Relaxed structures: IrRh2

Biaxial strain was applied to IrRh2 in the (0001) plane. Positive strain is tensile. Indices refer to the conventional cell of the ordered crystal (P-3m1). On the cubic axes of the simpler crystal in which Rh and Ir aren't told apart, (0001) is of the type {111}. The atoms and the rest of the lattice relaxed, so that the only stress is the imposed one.

IrRh2 (P-3m1), -0.8% biaxial strain in the (0001) plane, relaxed in PBE (GPAW):
{"group": "P-3m1", "cell": {"a": 2.697, "c": 6.7}, "sites": [["Ir", "1a", 0, 0, 0], ["Rh", "2d", "1/3", "2/3", 0.3322]]}

IrRh2 (P-3m1), -1.6% biaxial strain in the (0001) plane, relaxed in PBE (GPAW):
{"group": "P-3m1", "cell": {"a": 2.675, "c": 6.729}, "sites": [["Ir", "1a", 0, 0, 0], ["Rh", "2d", "1/3", "2/3", 0.3323]]}

IrRh2 (P-3m1), -2.4% biaxial strain in the (0001) plane, relaxed in PBE (GPAW):
{"group": "P-3m1", "cell": {"a": 2.654, "c": 6.758}, "sites": [["Ir", "1a", 0, 0, 0], ["Rh", "2d", "1/3", "2/3", 0.3323]]}

IrRh2 (P-3m1), -2.4% biaxial strain in the (0001) plane, other dimensions held, relaxed in PBE (GPAW):
{"group": "P-3m1", "cell": {"a": 2.654, "c": 6.671}, "sites": [["Ir", "1a", 0, 0, 0], ["Rh", "2d", "1/3", "2/3", 0.3327]]}
